Relaxed structures: Al4TeSe2S

In strained Al4TeSe2S, one Al atom in 16 (site 4 of 4) was replaced by Si, Zn or Ge. All runs used one cell of 32 atoms, in which the atoms and the lattice normal to the strained plane relaxed.

Si substituting for Al (site 4 of 4) in Al4TeSe2S (P3m1), under +0.75% of biaxial strain in the (0001) plane (on the ordered crystal's own axes), 1 in 16, spin-polarized, relaxed in PBE+D3(BJ) (VASP):
{"group": "P3m1", "cell": {"a": 7.598, "c": 16.13}, "sites": [["Al", "1a", 0, 0, 0.0832], ["Al", "1b", "1/3", "2/3", 0.407], ["Al", "1b", "1/3", "2/3", 0.5649], ["Al", "3d", 0.333, 0.1665, 0.5656], ["Al", "3d", 0.3331, 0.1665, 0.4071], ["Al", "3d", 0.5049, 0.0097, 0.0852], ["Al", "3d", 0.506, 0.0119, 0.9284], ["S", "1a", 0, 0, 0.3486], ["S", "3d", 0.0002, 0.5001, 0.3484], ["Se", "1c", "2/3", "1/3", 0.1613], ["Se", "1c", "2/3", "1/3", 0.8507], ["Se", "3d", 0.1637, 0.3273, 0.8613], ["Se", "3d", 0.1659, 0.3319, 0.1514], ["Si", "1a", 0, 0, 0.9289], ["Te", "1a", 0, 0, 0.6534], ["Te", "3d", 0.0008, 0.5004, 0.6532]]}

Zn substituting for Al (site 4 of 4) in Al4TeSe2S (P3m1), under +0.75% of biaxial strain in the (0001) plane (on the ordered crystal's own axes), 1 in 16, spin-polarized, relaxed in PBE+D3(BJ) (VASP):
{"group": "P3m1", "cell": {"a": 7.598, "c": 15.862}, "sites": [["Al", "1a", 0, 0, 0.0843], ["Al", "1b", "1/3", "2/3", 0.407], ["Al", "1b", "1/3", "2/3", 0.5683], ["Al", "3d", 0.0038, 0.5019, 0.084], ["Al", "3d", 0.0091, 0.5045, 0.9223], ["Al", "3d", 0.3336, 0.1668, 0.5683], ["Al", "3d", 0.3336, 0.1668, 0.4071], ["S", "1a", 0, 0, 0.3482], ["S", "3d", 0.5, 0, 0.3477], ["Se", "1c", "2/3", "1/3", 0.1529], ["Se", "1c", "2/3", "1/3", 0.8585], ["Se", "3d", 0.1659, 0.3319, 0.8543], ["Se", "3d", 0.1666, 0.3333, 0.157], ["Te", "1a", 0, 0, 0.657], ["Te", "3d", 0.0001, 0.5001, 0.6572], ["Zn", "1a", 0, 0, 0.9301]]}

Ge substituting for Al (site 4 of 4) in Al4TeSe2S (P3m1), under +0.75% of biaxial strain in the (0001) plane (on the ordered crystal's own axes), 1 in 16, spin-polarized, relaxed in PBE+D3(BJ) (VASP):
{"group": "P3m1", "cell": {"a": 7.598, "c": 16.183}, "sites": [["Al", "1a", 0, 0, 0.0886], ["Al", "1b", "1/3", "2/3", 0.4074], ["Al", "1b", "1/3", "2/3", 0.5651], ["Al", "3d", 0.3329, 0.1664, 0.5653], ["Al", "3d", 0.3331, 0.1666, 0.4074], ["Al", "3d", 0.5012, 0.0024, 0.9278], ["Al", "3d", 0.5021, 0.0042, 0.0848], ["Ge", "1a", 0, 0, 0.9285], ["S", "1a", 0, 0, 0.3488], ["S", "3d", 0.0001, 0.5001, 0.3488], ["Se", "1c", "2/3", "1/3", 0.1578], ["Se", "1c", "2/3", "1/3", 0.8557], ["Se", "3d", 0.167, 0.334, 0.1549], ["Se", "3d", 0.1711, 0.3423, 0.8568], ["Te", "1a", 0, 0, 0.6531], ["Te", "3d", 0.0001, 0.5, 0.6525]]}
